Relaxed structures: V2N

In V2N, every V atom was replaced by Cr, Nb or Mo. Each began in the structure of V2N, and the atoms and the lattice relaxed within its symmetry.

V2N (P-31m), relaxed in SCAN+rVV10 (VASP):
{"group": "P-31m", "cell": {"a": 4.863, "c": 4.518}, "sites": [["N", "1a", 0, 0, 0], ["N", "2d", "1/3", "2/3", 0.5], ["V", "6k", 0, 0.3358, 0.2468]]}

Cr2N (P-31m), relaxed in SCAN+rVV10 (VASP):
{"group": "P-31m", "cell": {"a": 4.75, "c": 4.357}, "sites": [["Cr", "6k", 0, 0.3262, 0.2525], ["N", "1a", 0, 0, 0], ["N", "2d", "1/3", "2/3", 0.5]]}

Nb2N (P-31m), relaxed in SCAN+rVV10 (VASP):
{"group": "P-31m", "cell": {"a": 5.285, "c": 4.96}, "sites": [["N", "1a", 0, 0, 0], ["N", "2d", "1/3", "2/3", 0.5], ["Nb", "6k", 0, 0.334, 0.2481]]}

Mo2N (P-31m), relaxed in SCAN+rVV10 (VASP):
{"group": "P-31m", "cell": {"a": 5.116, "c": 4.805}, "sites": [["Mo", "6k", 0, 0.3244, 0.2508], ["N", "1a", 0, 0, 0], ["N", "2d", "1/3", "2/3", 0.5]]}

Mo2N (P-31m), held on the lattice of V2N, relaxed in r2SCAN (our DFT code):
{"group": "P-31m", "cell": {"a": 4.875, "c": 4.517}, "sites": [["Mo", "6k", 0, 0.3289, 0.247], ["N", "1a", 0, 0, 0], ["N", "2d", "1/3", "2/3", 0.5]]}

Mo2N (P-31m), held on the lattice of V2N, relaxed in PBEsol (our DFT code):
{"group": "P-31m", "cell": {"a": 4.85, "c": 4.491}, "sites": [["Mo", "6k", 0, 0.3295, 0.2471], ["N", "1a", 0, 0, 0], ["N", "2d", "1/3", "2/3", 0.5]]}

Mo2N (P-31m), held on the lattice of V2N, relaxed in SCAN+rVV10 (VASP):
{"group": "P-31m", "cell": {"a": 4.863, "c": 4.518}, "sites": [["Mo", "6k", 0, 0.3292, 0.2463], ["N", "1a", 0, 0, 0], ["N", "2d", "1/3", "2/3", 0.5]]}

Mo2N (P-31m), held on the lattice of V2N, relaxed in HSE06 (our DFT code):
{"group": "P-31m", "cell": {"a": 4.835, "c": 4.481}, "sites": [["Mo", "6k", 0, 0.3284, 0.2479], ["N", "1a", 0, 0, 0], ["N", "2d", "1/3", "2/3", 0.5]]}
